Fe2Si7GeAs3P5 (P1)

This crystal was built from FeSi4P4 (P1) by replacing 37.5% of the P by As in an ordered pattern, then rearranging the P and As atoms into a pattern of space group P1, then replacing 12.5% of the Si by Ge in an ordered pattern.

We optimised the atoms and lattice with plane-wave r2SCAN in VASP. We then ran the hybrid HSE06 (VASP) on the result.

Computing times, on virtual CPUs of a shared Intel Xeon server
Method | k-points | One run
r2SCAN (VASP) | 3×4×3 | 4.4 min on 4 CPUs
r2SCAN+rVV10 (VASP) | 3×4×3 | 9.4 min on 1 CPU
HSE06 (VASP) | 2×2×2 | 6.8 min on 12 CPUs
One run is the wall time to compute the 18-atom cell from scratch, at fixed geometry with those k-points, plus any analysis of its bands, orbitals and charges, which differs between methods.

The properties listed below are for a state with no moment on Fe. The formation energy's elemental references include orthorhombic P. Optical values are for the mean permittivity over polarisations, from direct transitions, broadened by 0.1 eV or more, and lack excitons, local fields and phonons. They have a k-mesh of their own (4×6×4), which can leave them a few per cent off. For HSE06 they come from the transitions of r2SCAN, all moved by the difference between the direct gaps, which can jump by a few tenths of an eV where that gap changes its k-point or its bands. The onset of absorption is not the band gap. In tests on known crystals, it was typically 23% too low in PBEsol and 8% too low in r2SCAN, but 9% too high with the hybrid HSE06.

The crystal is triclinic (P1). Its primitive cell in extended XYZ format, in Å:
18
Lattice="-3.0618 5.3156 0.0078 2.6928 0.2785 -5.7268 -6.8603 -5.3284 0.0008" pbc="T T T"
Ge -4.497 2.052 -3.32
Si -6.355 -3.313 -3.159
Si -2.358 3.307 -0.656
Si -4.311 -2.063 -0.664
Si -1.848 4.325 -4.504
Si -3.81 -0.86 -4.439
Si -6.51 -0.04 -1.743
Si -1.498 -0.101 -1.667
P -5.776 0.259 -3.944
P -5.349 -4.063 -1.294
P -3.073 2.413 -5.124
P -0.963 3.582 -2.486
P -2.915 -1.682 -2.465
As -0.783 0.255 -3.938
As -3.445 1.275 -1.297
As -4.944 -2.907 -4.999
Fe -0.366 5.578 -5.707
Fe -5.06 0.013 -0.009

Band gap (eV): r2SCAN gives 1.24, HSE06 gives 1.82
Formation energy (eV/atom): r2SCAN gives −0.175
Volume per atom (Å³): r2SCAN gives 16.79
Onset of strong absorption (10 per μm), in eV: r2SCAN gives 2.02, HSE06 gives 2.62

In r2SCAN the gap is indirect; the valence edge is mainly Fe d; the conduction edge is mainly Fe d.

Its r2SCAN energy of mixing from Fe2Si8As3P5 and Fe2Ge8As3P5 in the P1 structure is +9 meV/atom.